Relaxed structures: Nb2WTiSi4

In Nb2WTiSi4, one W atom in 4 was replaced by Mo or Ta. All runs used one cell of 32 atoms, in which the atoms and the lattice relaxed.

Nb2WTiSi4 (Pmm2), relaxed in r2SCAN:
{"group": "Pmm2", "cell": {"a": 3.241, "b": 7.829, "c": 4.843}, "sites": [["Nb", "1c", 0.5, 0, 0.5144], ["Nb", "1d", 0.5, 0.5, 0.5192], ["Si", "2g", 0, 0.2486, 0.3701], ["Si", "2h", 0.5, 0.2533, 0.8983], ["Ti", "1a", 0, 0, 0.008], ["W", "1b", 0, 0.5, 0.0155]]}

Nb2WTiSi4 (Pmm2), relaxed in PBEsol:
{"group": "Pmm2", "cell": {"a": 3.157, "b": 7.906, "c": 4.841}, "sites": [["Nb", "1c", 0.5, 0, 0.5193], ["Nb", "1d", 0.5, 0.5, 0.5223], ["Si", "2g", 0, 0.2485, 0.3691], ["Si", "2h", 0.5, 0.2532, 0.89], ["Ti", "1a", 0, 0, 0.0139], ["W", "1b", 0, 0.5, 0.0204]]}

Nb2WTiSi4 (Pmm2), relaxed in HSE06:
{"group": "Pmm2", "cell": {"a": 3.218, "b": 7.817, "c": 4.835}, "sites": [["Nb", "1c", 0.5, 0, 0.5163], ["Nb", "1d", 0.5, 0.5, 0.5198], ["Si", "2g", 0, 0.2482, 0.3711], ["Si", "2h", 0.5, 0.2536, 0.8945], ["Ti", "1a", 0, 0, 0.0101], ["W", "1b", 0, 0.5, 0.0166]]}

Nb2WTiSi4 (Pmm2), relaxed in HSE12s:
{"group": "Pmm2", "cell": {"a": 3.226, "b": 7.796, "c": 4.818}, "sites": [["Nb", "1c", 0.5, 0, 0.5152], ["Nb", "1d", 0.5, 0.5, 0.519], ["Si", "2g", 0, 0.2484, 0.3718], ["Si", "2h", 0.5, 0.2536, 0.8956], ["Ti", "1a", 0, 0, 0.0092], ["W", "1b", 0, 0.5, 0.0159]]}

Mo substituting for W in Nb2WTiSi4 (Pmm2), 1 in 4, relaxed in r2SCAN:
{"group": "Fmm2", "cell": {"a": 12.983, "b": 15.649, "c": 9.676}, "sites": [["Mo", "4a", 0, 0, 0.2409], ["Nb", "8d", 0.1249, 0, 0.9899], ["Nb", "8d", 0.126, 0, 0.4916], ["Nb", "16e", 0.1251, 0.25, 0.4932], ["Si", "8c", 0, 0.1256, 0.5619], ["Si", "8c", 0, 0.1256, 0.0639], ["Si", "16e", 0.1237, 0.1233, 0.3006], ["Si", "16e", 0.1246, 0.1234, 0.8], ["Si", "16e", 0.2495, 0.1256, 0.0666], ["Ti", "8b", 0.25, 0.25, 0.2474], ["Ti", "8c", 0, 0.2499, 0.7454], ["W", "4a", 0, 0, 0.7407], ["W", "8d", 0.2494, 0, 0.2445]]}

Mo substituting for W in Nb2WTiSi4 (Pmm2), 1 in 4, relaxed in PBEsol:
{"group": "Fmm2", "cell": {"a": 12.638, "b": 15.804, "c": 9.675}, "sites": [["Mo", "4a", 0, 0, 0.2392], ["Nb", "8d", 0.1248, 0, 0.9886], ["Nb", "8d", 0.1256, 0, 0.4897], ["Nb", "16e", 0.1251, 0.25, 0.4905], ["Si", "8c", 0, 0.1257, 0.0651], ["Si", "8c", 0, 0.1257, 0.5638], ["Si", "16e", 0.124, 0.1232, 0.3047], ["Si", "16e", 0.1249, 0.1234, 0.8047], ["Si", "16e", 0.2497, 0.1257, 0.0661], ["Ti", "8b", 0.25, 0.25, 0.2437], ["Ti", "8c", 0, 0.2499, 0.7427], ["W", "4a", 0, 0, 0.7392], ["W", "8d", 0.2495, 0, 0.2411]]}

Mo substituting for W in Nb2WTiSi4 (Pmm2), 1 in 4, relaxed in HSE06:
{"group": "Fmm2", "cell": {"a": 12.896, "b": 15.619, "c": 9.661}, "sites": [["Mo", "4a", 0, 0, 0.238], ["Nb", "8d", 0.1253, 0, 0.9898], ["Nb", "8d", 0.1263, 0, 0.4913], ["Nb", "16e", 0.1253, 0.25, 0.4921], ["Si", "8c", 0, 0.126, 0.0619], ["Si", "8c", 0, 0.126, 0.5599], ["Si", "16e", 0.1226, 0.1229, 0.3026], ["Si", "16e", 0.1239, 0.1232, 0.8022], ["Si", "16e", 0.2496, 0.1256, 0.0674], ["Ti", "8b", 0.25, 0.25, 0.2469], ["Ti", "8c", 0, 0.2499, 0.7435], ["W", "4a", 0, 0, 0.738], ["W", "8d", 0.2493, 0, 0.2462]]}

Mo substituting for W in Nb2WTiSi4 (Pmm2), 1 in 4, relaxed in HSE12s:
{"group": "Fmm2", "cell": {"a": 12.92, "b": 15.576, "c": 9.626}, "sites": [["Mo", "4a", 0, 0, 0.239], ["Nb", "8d", 0.1252, 0, 0.9903], ["Nb", "8d", 0.1262, 0, 0.4916], ["Nb", "16e", 0.1252, 0.25, 0.4927], ["Si", "8c", 0, 0.1258, 0.5601], ["Si", "8c", 0, 0.1258, 0.0621], ["Si", "16e", 0.1229, 0.1229, 0.3019], ["Si", "16e", 0.1241, 0.1232, 0.8016], ["Si", "16e", 0.2496, 0.1255, 0.0666], ["Ti", "8b", 0.25, 0.25, 0.2472], ["Ti", "8c", 0, 0.2499, 0.7442], ["W", "4a", 0, 0, 0.739], ["W", "8d", 0.2494, 0, 0.246]]}

Ta substituting for W in Nb2WTiSi4 (Pmm2), 1 in 4, relaxed in r2SCAN:
{"group": "Fmm2", "cell": {"a": 13.091, "b": 15.67, "c": 9.63}, "sites": [["Nb", "8d", 0.1251, 0, 0.9914], ["Nb", "8d", 0.1255, 0, 0.4923], ["Nb", "16e", 0.1252, 0.2496, 0.4944], ["Si", "8c", 0, 0.1251, 0.5633], ["Si", "8c", 0, 0.1265, 0.0629], ["Si", "16e", 0.1239, 0.1241, 0.7996], ["Si", "16e", 0.1289, 0.1244, 0.2987], ["Si", "16e", 0.2497, 0.1258, 0.0641], ["Ta", "4a", 0, 0, 0.2467], ["Ti", "8b", 0.25, 0.25, 0.2468], ["Ti", "8c", 0, 0.2483, 0.2481], ["W", "4a", 0, 0, 0.7442], ["W", "8d", 0.2476, 0, 0.7422]]}

Ta substituting for W in Nb2WTiSi4 (Pmm2), 1 in 4, relaxed in PBEsol:
{"group": "Fmm2", "cell": {"a": 12.799, "b": 15.811, "c": 9.59}, "sites": [["Nb", "8d", 0.125, 0, 0.9899], ["Nb", "8d", 0.1256, 0, 0.4916], ["Nb", "16e", 0.1251, 0.2498, 0.4924], ["Si", "8c", 0, 0.1254, 0.5625], ["Si", "8c", 0, 0.1265, 0.0633], ["Si", "16e", 0.1242, 0.1241, 0.8029], ["Si", "16e", 0.1288, 0.1245, 0.3034], ["Si", "16e", 0.2495, 0.1259, 0.0638], ["Ta", "4a", 0, 0, 0.2451], ["Ti", "8b", 0.25, 0.25, 0.2443], ["Ti", "8c", 0, 0.2485, 0.2455], ["W", "4a", 0, 0, 0.7419], ["W", "8d", 0.2481, 0, 0.7403]]}

Ta substituting for W in Nb2WTiSi4 (Pmm2), 1 in 4, relaxed in HSE12s:
{"group": "Fmm2", "cell": {"a": 12.984, "b": 15.646, "c": 9.592}, "sites": [["Nb", "8d", 0.1249, 0, 0.9908], ["Nb", "8d", 0.1255, 0, 0.4922], ["Nb", "16e", 0.1251, 0.2497, 0.4933], ["Si", "8c", 0, 0.1253, 0.5622], ["Si", "8c", 0, 0.1266, 0.0631], ["Si", "16e", 0.124, 0.1238, 0.8016], ["Si", "16e", 0.1292, 0.1243, 0.3013], ["Si", "16e", 0.2496, 0.126, 0.0632], ["Ta", "4a", 0, 0, 0.2471], ["Ti", "8b", 0.25, 0.25, 0.2456], ["Ti", "8c", 0, 0.2483, 0.2471], ["W", "4a", 0, 0, 0.7434], ["W", "8d", 0.2478, 0, 0.741]]}
